Relaxed structures: MgCd2Te3

In MgCd2Te3, one Te atom in 18 (site 3 of 6) was replaced by Cl, Se or Bi. All runs used one cell of 36 atoms, in which the atoms and the lattice relaxed.

Cl substituting for Te (site 3 of 6) in MgCd2Te3 (P3m1), 1 in 18, relaxed in r2SCAN:
{"group": "P31m", "cell": {"a": 8.009, "c": 22.514}, "sites": [["Cd", "1a", 0, 0, 0.6685], ["Cd", "2b", "1/3", "2/3", 0.6688], ["Cd", "3c", 0, 0.3368, 0.3318], ["Cd", "3c", 0, 0.6667, 0.9994], ["Cd", "3c", 0, 0.669, 0.5009], ["Cl", "1a", 0, 0, 0.5439], ["Mg", "1a", 0, 0, 0.1667], ["Mg", "2b", "1/3", "2/3", 0.1663], ["Mg", "3c", 0, 0.3324, 0.8345], ["Te", "1a", 0, 0, 0.0422], ["Te", "2b", "1/3", "2/3", 0.0421], ["Te", "2b", "1/3", "2/3", 0.5429], ["Te", "3c", 0, 0.3327, 0.7094], ["Te", "3c", 0, 0.3338, 0.2056], ["Te", "3c", 0, 0.666, 0.8727], ["Te", "3c", 0, 0.6706, 0.3754]]}

Cl substituting for Te (site 3 of 6) in MgCd2Te3 (P3m1), 1 in 18, relaxed in PBEsol:
{"group": "P31m", "cell": {"a": 7.949, "c": 22.283}, "sites": [["Cd", "1a", 0, 0, 0.6671], ["Cd", "2b", "1/3", "2/3", 0.6691], ["Cd", "3c", 0, 0.3371, 0.3329], ["Cd", "3c", 0, 0.6667, 0.9996], ["Cd", "3c", 0, 0.6674, 0.5006], ["Cl", "1a", 0, 0, 0.5418], ["Mg", "1a", 0, 0, 0.1671], ["Mg", "2b", "1/3", "2/3", 0.1667], ["Mg", "3c", 0, 0.332, 0.834], ["Te", "1a", 0, 0, 0.0419], ["Te", "2b", "1/3", "2/3", 0.0417], ["Te", "2b", "1/3", "2/3", 0.543], ["Te", "3c", 0, 0.3323, 0.7081], ["Te", "3c", 0, 0.3339, 0.2067], ["Te", "3c", 0, 0.6657, 0.873], ["Te", "3c", 0, 0.6709, 0.3754]]}

Se substituting for Te (site 3 of 6) in MgCd2Te3 (P3m1), 1 in 18, relaxed in r2SCAN:
{"group": "P31m", "cell": {"a": 7.97, "c": 22.497}, "sites": [["Cd", "1a", 0, 0, 0.6612], ["Cd", "2b", "1/3", "2/3", 0.6672], ["Cd", "3c", 0, 0.3343, 0.3331], ["Cd", "3c", 0, 0.6666, 0.9989], ["Cd", "3c", 0, 0.6812, 0.5028], ["Mg", "1a", 0, 0, 0.1675], ["Mg", "2b", "1/3", "2/3", 0.1672], ["Mg", "3c", 0, 0.3318, 0.8333], ["Se", "1a", 0, 0, 0.542], ["Te", "1a", 0, 0, 0.0429], ["Te", "2b", "1/3", "2/3", 0.0428], ["Te", "2b", "1/3", "2/3", 0.5417], ["Te", "3c", 0, 0.3299, 0.7088], ["Te", "3c", 0, 0.3338, 0.2068], ["Te", "3c", 0, 0.6656, 0.8727], ["Te", "3c", 0, 0.6685, 0.3765]]}

Se substituting for Te (site 3 of 6) in MgCd2Te3 (P3m1), 1 in 18, relaxed in PBEsol:
{"group": "P31m", "cell": {"a": 7.904, "c": 22.304}, "sites": [["Cd", "1a", 0, 0, 0.6607], ["Cd", "2b", "1/3", "2/3", 0.6668], ["Cd", "3c", 0, 0.3343, 0.3337], ["Cd", "3c", 0, 0.6667, 0.999], ["Cd", "3c", 0, 0.6808, 0.5029], ["Mg", "1a", 0, 0, 0.1677], ["Mg", "2b", "1/3", "2/3", 0.1673], ["Mg", "3c", 0, 0.3316, 0.8329], ["Se", "1a", 0, 0, 0.5416], ["Te", "1a", 0, 0, 0.0425], ["Te", "2b", "1/3", "2/3", 0.0424], ["Te", "2b", "1/3", "2/3", 0.5414], ["Te", "3c", 0, 0.3299, 0.7078], ["Te", "3c", 0, 0.3338, 0.2077], ["Te", "3c", 0, 0.6654, 0.8731], ["Te", "3c", 0, 0.6684, 0.3768]]}

Bi substituting for Te (site 3 of 6) in MgCd2Te3 (P3m1), 1 in 18, spin-polarized, relaxed in r2SCAN:
{"group": "P31m", "cell": {"a": 7.987, "c": 22.721}, "sites": [["Bi", "1a", 0, 0, 0.5459], ["Cd", "1a", 0, 0, 0.6706], ["Cd", "2b", "1/3", "2/3", 0.6683], ["Cd", "3c", 0, 0.3312, 0.3299], ["Cd", "3c", 0, 0.6667, 0.9996], ["Cd", "3c", 0, 0.6691, 0.4979], ["Mg", "1a", 0, 0, 0.1659], ["Mg", "2b", "1/3", "2/3", 0.1661], ["Mg", "3c", 0, 0.3348, 0.8359], ["Te", "1a", 0, 0, 0.0428], ["Te", "2b", "1/3", "2/3", 0.0428], ["Te", "2b", "1/3", "2/3", 0.5424], ["Te", "3c", 0, 0.3331, 0.2048], ["Te", "3c", 0, 0.336, 0.7127], ["Te", "3c", 0, 0.6647, 0.3728], ["Te", "3c", 0, 0.6678, 0.8748]]}

Bi substituting for Te (site 3 of 6) in MgCd2Te3 (P3m1), 1 in 18, spin-polarized, relaxed in PBEsol:
{"group": "P31m", "cell": {"a": 7.926, "c": 22.496}, "sites": [["Bi", "1a", 0, 0, 0.5452], ["Cd", "1a", 0, 0, 0.6704], ["Cd", "2b", "1/3", "2/3", 0.6674], ["Cd", "3c", 0, 0.3311, 0.3309], ["Cd", "3c", 0, 0.6667, 0.9997], ["Cd", "3c", 0, 0.6684, 0.4984], ["Mg", "1a", 0, 0, 0.1663], ["Mg", "2b", "1/3", "2/3", 0.1664], ["Mg", "3c", 0, 0.3351, 0.8354], ["Te", "1a", 0, 0, 0.0424], ["Te", "2b", "1/3", "2/3", 0.0424], ["Te", "2b", "1/3", "2/3", 0.5418], ["Te", "3c", 0, 0.3331, 0.2058], ["Te", "3c", 0, 0.3361, 0.7115], ["Te", "3c", 0, 0.6646, 0.3733], ["Te", "3c", 0, 0.668, 0.8749]]}
